CaScPO (Pmma)

This crystal was built from SrScPO (Pmc21) by replacing Sr by Ca.

How was it computed?
The geometry is from HSE06 (our DFT code, 420 eV cutoff) under symmetry constraints. Values from r2SCAN (our DFT code) follow a separate relaxation.

Computing times, on virtual CPUs of a shared Intel Xeon server
Method | k-points | One run
HSE06 (our DFT code) | 6×4×4 | 86 s on 2 CPUs
r2SCAN (our DFT code) | 6×4×4 | 56 s on 1 CPU
r2SCANh (VASP) | 4×3×3 | not given
One run is the wall time to compute the 8-atom cell from scratch, at fixed geometry with those k-points, plus any analysis of its bands, orbitals and charges, which differs between methods. Semilocal runs correct the energies, forces and stresses of r2SCANh (VASP) for a coarse k-mesh, and a single run's time leaves them out.

An atom moved by 1.0 Å as the cell relaxed, so its bonds may not be those that it was built with. A machine-learned potential finds that this structure, once disturbed, distorts and gains at least 66 meV per atom. The formation energy's elemental references include orthorhombic P.

Where are the atoms?
The crystal is orthorhombic (Pmma). Its primitive cell in JSON:
{"lattice_angstrom": [[3.9861, 0.0, 0.0], [0.0, 6.5314, 0.0], [0.0, 0.0, 6.046]], "species": ["O", "O", "P", "P", "Sc", "Sc", "Ca", "Ca"], "fractional": [[0.5, 0.2908, 0.937], [0.5, 0.7092, 0.437], [0.0, 0.3017, 0.437], [0.0, 0.6983, 0.937], [0.5, 0.5, 0.687], [0.5, 0.5, 0.187], [0.0, 0.1456, 0.937], [0.0, 0.8544, 0.437]]}

What is known of its stability?
At 0 K, HSE06 finds no imaginary vibration at the zone centre, though PBEsol in our DFT code finds it unstable against strain.

What does the calculation predict?
Property | Method and value
Band gap (eV) | HSE06 gives 0.71, r2SCAN gives 0.26
Formation energy (eV/atom) | HSE06 gives −2.284, r2SCAN gives −2.371
Volume per atom (Å³) | HSE06 gives 19.68, r2SCAN gives 19.69

SG4 typically makes a semiconductor's gap 1.2 eV too narrow. SG4 in the program VASP disagrees on the band gap, giving 0.00 eV. PBEsol in our DFT code disagrees on the band gap, giving 0.00 eV.